Relaxed structures: PdAu6

In PdAu6, one Au atom in 24 (10-fold site) was replaced by Cd or Hg. All runs used one cell of 28 atoms, in which the atoms and the lattice relaxed.

PdAu6 (P4/mmm), relaxed in HSE12s:
{"group": "P4/mmm", "cell": {"a": 4.016, "c": 8.077}, "sites": [["Au", "1b", 0, 0, 0.5], ["Au", "1c", 0.5, 0.5, 0], ["Au", "4i", 0, 0.5, 0.2567], ["Pd", "1a", 0, 0, 0]]}

PdAu6 (P4/mmm), relaxed in HSE06:
{"group": "P4/mmm", "cell": {"a": 4.01, "c": 8.081}, "sites": [["Au", "1b", 0, 0, 0.5], ["Au", "1c", 0.5, 0.5, 0], ["Au", "4i", 0, 0.5, 0.2569], ["Pd", "1a", 0, 0, 0]]}

Cd substituting for Au (10-fold site) in PdAu6 (P4/mmm), 1 in 24, relaxed in r2SCAN:
28
Lattice="0 8.0359 0 -7.9701 0 0 3.9851 4.0179 8.0862" pbc="T T T"
Au -5.98 2.009 0.023
Au -1.99 2.009 0.023
Pd 0 4.017 0.008
Pd 0 8.037 0.008
Au -3.985 2.009 2.108
Cd 0 2.009 2.134
Au -5.972 4.032 2.082
Au -1.998 4.032 2.082
Au -3.985 6.027 2.08
Au 0 6.027 2.064
Au -5.972 8.021 2.082
Au -1.998 8.021 2.082
Au -3.985 4.036 4.045
Au 0 4.066 4.042
Au -3.985 8.018 4.045
Au 0 7.987 4.042
Au 0 10.045 5.95
Au -1.992 4.022 6
Au 1.992 4.022 6
Au -3.985 6.027 6.014
Au 0 6.027 6.035
Au -1.992 8.032 6
Au 1.992 8.032 6
Au -3.985 10.045 5.97
Pd 0 8.044 8.084
Au -1.99 10.045 8.06
Au 1.99 10.045 8.06
Pd 0 12.046 8.084

Cd substituting for Au (10-fold site) in PdAu6 (P4/mmm), 1 in 24, relaxed in PBEsol:
28
Lattice="0 7.9624 0 -7.8899 0 0 3.945 3.9812 8.0169" pbc="T T T"
Au -5.921 1.991 0.02
Au -1.969 1.991 0.02
Pd 0 3.981 0.006
Pd 0 7.962 0.006
Au 0 5.972 2.042
Au -3.945 1.991 2.085
Cd 0 1.991 2.123
Au -5.912 3.996 2.06
Au -1.978 3.996 2.06
Au -3.945 5.972 2.061
Au -5.912 7.948 2.06
Au -1.978 7.948 2.06
Au -3.945 3.996 4.009
Au 0 4.036 4.01
Au -3.945 7.947 4.009
Au 0 7.908 4.01
Au -3.945 9.953 5.924
Au 0 9.953 5.901
Au -1.972 3.985 5.952
Au 1.972 3.985 5.952
Au -3.945 5.972 5.962
Au 0 5.972 5.987
Au -1.972 7.959 5.952
Au 1.972 7.959 5.952
Pd 0 7.97 8.015
Au -1.968 9.953 7.992
Au 1.968 9.953 7.992
Pd 0 11.937 8.015

Cd substituting for Au (10-fold site) in PdAu6 (P4/mmm), 1 in 24, relaxed in HSE06:
28
Lattice="0 8.0599 0 -7.9972 0 0 3.9986 4.03 8.0895" pbc="T T T"
Pd 0 0.005 0.011
Au -5.993 2.015 0.018
Au -2.005 2.015 0.018
Pd 0 4.025 0.011
Au -3.999 2.015 2.102
Cd 0 2.015 2.115
Au -5.989 4.047 2.076
Au -2.008 4.047 2.076
Au -3.999 6.045 2.075
Au 0 6.045 2.061
Au -5.989 8.043 2.076
Au -2.008 8.043 2.076
Au -3.999 4.047 4.048
Au 0 4.076 4.044
Au -3.999 8.043 4.048
Au 0 8.014 4.044
Au -1.999 4.034 6.01
Au 1.999 4.034 6.01
Au -3.999 6.045 6.025
Au 0 6.045 6.036
Au -1.999 8.056 6.01
Au 1.999 8.056 6.01
Au -3.999 10.075 5.984
Au 0 10.075 5.963
Pd 0 8.069 8.087
Au -1.998 10.075 8.065
Au 1.998 10.075 8.065
Pd 0 12.081 8.087

Hg substituting for Au (10-fold site) in PdAu6 (P4/mmm), 1 in 24, relaxed in r2SCAN:
28
Lattice="0 8.0301 0 -7.9837 0 0 3.9918 4.015 8.0965" pbc="T T T"
Pd 0 0.008 0.006
Au -5.977 2.008 0.005
Au -2.007 2.008 0.005
Pd 0 4.007 0.006
Au -3.992 2.008 2.098
Au -5.972 4.039 2.085
Au -2.012 4.039 2.085
Au -3.992 6.023 2.088
Au 0 6.023 2.063
Au -5.972 8.006 2.085
Au -2.012 8.006 2.085
Hg 0 2.008 2.159
Au -3.992 4.02 4.052
Au 0 4.076 4.057
Au -3.992 8.026 4.052
Au 0 7.969 4.057
Au -1.999 4.015 6.008
Au 1.999 4.015 6.008
Au -3.992 6.023 6.015
Au 0 6.023 6.029
Au -1.999 8.03 6.008
Au 1.999 8.03 6.008
Au -3.992 10.038 5.994
Au 0 10.038 5.967
Pd 0 8.039 8.089
Au -1.994 10.038 8.074
Au 1.994 10.038 8.074
Pd 0 12.037 8.089

Hg substituting for Au (10-fold site) in PdAu6 (P4/mmm), 1 in 24, relaxed in PBEsol:
28
Lattice="0 7.9518 0 -7.9027 0 0 3.9514 3.9759 8.0301" pbc="T T T"
Pd 0 0.006 0.004
Au -5.919 1.988 0.005
Au -1.984 1.988 0.005
Pd 0 3.97 0.004
Au 0 5.964 2.042
Au -3.951 1.988 2.077
Hg 0 1.988 2.141
Au -5.913 3.997 2.065
Au -1.989 3.997 2.065
Au -3.951 5.964 2.069
Au -5.913 7.93 2.065
Au -1.989 7.93 2.065
Au -3.951 3.98 4.018
Au 0 4.038 4.024
Au -3.951 7.948 4.018
Au 0 7.889 4.024
Au -3.951 9.94 5.948
Au 0 9.94 5.921
Au -1.978 3.977 5.961
Au 1.978 3.977 5.961
Au -3.951 5.964 5.966
Au 0 5.964 5.986
Au -1.978 7.951 5.961
Au 1.978 7.951 5.961
Pd 0 7.96 8.023
Au -1.973 9.94 8.009
Au 1.973 9.94 8.009
Pd 0 11.919 8.023

Hg substituting for Au (10-fold site) in PdAu6 (P4/mmm), 1 in 24, relaxed in HSE12s:
28
Lattice="0 8.0552 0 -8.0218 0 0 4.0109 4.0276 8.1009" pbc="T T T"
Pd 0 0.01 0.009
Au -5.999 2.014 0.001
Au -2.023 2.014 0.001
Pd 0 4.018 0.009
Au -4.011 2.014 2.091
Hg 0 2.014 2.121
Au -6 4.05 2.079
Au -2.022 4.05 2.079
Au -4.011 6.041 2.081
Au 0 6.041 2.062
Au -6 8.033 2.079
Au -2.022 8.033 2.079
Au -4.011 4.033 4.057
Au 0 4.072 4.056
Au 0 8.011 4.056
Au -4.011 8.05 4.057
Au -2.008 4.028 6.02
Au 2.008 4.028 6.02
Au -4.011 6.041 6.03
Au 0 6.041 6.029
Au -2.008 8.055 6.02
Au 2.008 8.055 6.02
Au -4.011 10.069 6.012
Au 0 10.069 5.989
Pd 0 8.064 8.093
Au -2.005 10.069 8.083
Au 2.005 10.069 8.083
Pd 0 12.074 8.093

Hg substituting for Au (10-fold site) in PdAu6 (P4/mmm), 1 in 24, relaxed in HSE06:
28
Lattice="0 8.0481 0 -8.0101 0 0 4.0051 4.024 8.1024" pbc="T T T"
Pd 0 0.009 0.008
Au -5.992 2.012 0.002
Au -2.018 2.012 0.002
Pd 0 4.015 0.008
Au -4.005 2.012 2.093
Hg 0 2.012 2.133
Au -5.991 4.047 2.081
Au -2.019 4.047 2.081
Au -4.005 6.036 2.083
Au 0 6.036 2.062
Au -5.991 8.025 2.081
Au -2.019 8.025 2.081
Au -4.005 4.029 4.057
Au 0 4.074 4.058
Au -4.005 8.043 4.057
Au 0 7.998 4.058
Au -2.005 4.025 6.02
Au 2.005 4.025 6.02
Au -4.005 6.036 6.028
Au 0 6.036 6.032
Au -2.005 8.047 6.02
Au 2.005 8.047 6.02
Au -4.005 10.06 6.01
Au 0 10.06 5.985
Pd 0 8.057 8.095
Au -2.002 10.06 8.083
Au 2.002 10.06 8.083
Pd 0 12.064 8.095
